Relaxed structures: MgCd3Ta2Pd18

In MgCd3Ta2Pd18, every Mg atom was replaced by Li, Zn or In. Each began in the structure of MgCd3Ta2Pd18, and the atoms and the lattice relaxed within its symmetry.

MgCd3Ta2Pd18 (I4mm), relaxed in HSE06:
{"group": "I4mm", "cell": {"a": 5.565, "c": 24.238}, "sites": [["Cd", "2a", 0, 0, 0.167], ["Cd", "2a", 0, 0, 0.3334], ["Cd", "2a", 0, 0, 0.6671], ["Mg", "2a", 0, 0, 0.8325], ["Pd", "4b", 0, 0.5, 0.1629], ["Pd", "4b", 0, 0.5, 0.3377], ["Pd", "4b", 0, 0.5, 0.4995], ["Pd", "8c", 0.2486, 0.2486, 0.7511], ["Pd", "8c", 0.2494, 0.2494, 0.9217], ["Pd", "8c", 0.2499, 0.2499, 0.5773], ["Ta", "2a", 0, 0, 0.5], ["Ta", "2a", 0, 0, 0.9992]]}

LiCd3Ta2Pd18 (I4mm), relaxed in PBEsol:
{"group": "I4mm", "cell": {"a": 5.536, "c": 23.663}, "sites": [["Cd", "2a", 0, 0, 0.1678], ["Cd", "2a", 0, 0, 0.3331], ["Cd", "2a", 0, 0, 0.6675], ["Li", "2a", 0, 0, 0.8329], ["Pd", "4b", 0, 0.5, 0.1649], ["Pd", "4b", 0, 0.5, 0.336], ["Pd", "4b", 0, 0.5, 0.499], ["Pd", "8c", 0.2483, 0.2483, 0.7517], ["Pd", "8c", 0.2494, 0.2494, 0.9194], ["Pd", "8c", 0.2498, 0.2498, 0.5788], ["Ta", "2a", 0, 0, 0.4995], ["Ta", "2a", 0, 0, 0.9991]]}

LiCd3Ta2Pd18 (I4mm), relaxed in HSE06:
{"group": "I4mm", "cell": {"a": 5.557, "c": 24.181}, "sites": [["Cd", "2a", 0, 0, 0.1672], ["Cd", "2a", 0, 0, 0.3336], ["Cd", "2a", 0, 0, 0.6672], ["Li", "2a", 0, 0, 0.8325], ["Pd", "4b", 0, 0.5, 0.1634], ["Pd", "4b", 0, 0.5, 0.3374], ["Pd", "4b", 0, 0.5, 0.4991], ["Pd", "8c", 0.2491, 0.2491, 0.7515], ["Pd", "8c", 0.2499, 0.2499, 0.5773], ["Pd", "8c", 0.25, 0.25, 0.9214], ["Ta", "2a", 0, 0, 0.4998], ["Ta", "2a", 0, 0, 0.9992]]}

ZnCd3Ta2Pd18 (I4mm), relaxed in PBEsol:
{"group": "I4mm", "cell": {"a": 5.536, "c": 23.676}, "sites": [["Cd", "2a", 0, 0, 0.1686], ["Cd", "2a", 0, 0, 0.3334], ["Cd", "2a", 0, 0, 0.6671], ["Pd", "4b", 0, 0.5, 0.1646], ["Pd", "4b", 0, 0.5, 0.3361], ["Pd", "4b", 0, 0.5, 0.4991], ["Pd", "8c", 0.2468, 0.2468, 0.7521], ["Pd", "8c", 0.2476, 0.2476, 0.9193], ["Pd", "8c", 0.2499, 0.2499, 0.0788], ["Ta", "2a", 0, 0, 0.4987], ["Ta", "2a", 0, 0, 0.9996], ["Zn", "2a", 0, 0, 0.8319]]}

ZnCd3Ta2Pd18 (I4mm), relaxed in HSE06:
{"group": "I4mm", "cell": {"a": 5.558, "c": 24.155}, "sites": [["Cd", "2a", 0, 0, 0.1683], ["Cd", "2a", 0, 0, 0.3337], ["Cd", "2a", 0, 0, 0.667], ["Pd", "4b", 0, 0.5, 0.1631], ["Pd", "4b", 0, 0.5, 0.3376], ["Pd", "4b", 0, 0.5, 0.4993], ["Pd", "8c", 0.2471, 0.2471, 0.752], ["Pd", "8c", 0.2481, 0.2481, 0.921], ["Pd", "8c", 0.2499, 0.2499, 0.0774], ["Ta", "2a", 0, 0, 0.4986], ["Ta", "2a", 0, 0, 0.9995], ["Zn", "2a", 0, 0, 0.8315]]}

Cd3InTa2Pd18 (I4mm), relaxed in PBEsol:
{"group": "I4mm", "cell": {"a": 5.552, "c": 23.89}, "sites": [["Cd", "2a", 0, 0, 0.1667], ["Cd", "2a", 0, 0, 0.3333], ["Cd", "2a", 0, 0, 0.6667], ["In", "2a", 0, 0, 0.832], ["Pd", "4b", 0, 0.5, 0.1638], ["Pd", "4b", 0, 0.5, 0.3365], ["Pd", "4b", 0, 0.5, 0.4999], ["Pd", "8c", 0.2495, 0.2495, 0.9212], ["Pd", "8c", 0.2498, 0.2498, 0.2501], ["Pd", "8c", 0.2499, 0.2499, 0.0788], ["Ta", "2a", 0, 0, 0.0004], ["Ta", "2a", 0, 0, 0.5002]]}

Cd3InTa2Pd18 (I4mm), relaxed in HSE06:
{"group": "I4mm", "cell": {"a": 5.586, "c": 24.218}, "sites": [["Cd", "2a", 0, 0, 0.1667], ["Cd", "2a", 0, 0, 0.3335], ["Cd", "2a", 0, 0, 0.6668], ["In", "2a", 0, 0, 0.8318], ["Pd", "4b", 0, 0.5, 0.1626], ["Pd", "4b", 0, 0.5, 0.3377], ["Pd", "4b", 0, 0.5, 0.4998], ["Pd", "8c", 0.2492, 0.2492, 0.9223], ["Pd", "8c", 0.2498, 0.2498, 0.0774], ["Pd", "8c", 0.2499, 0.2499, 0.7504], ["Ta", "2a", 0, 0, 0.0004], ["Ta", "2a", 0, 0, 0.5002]]}
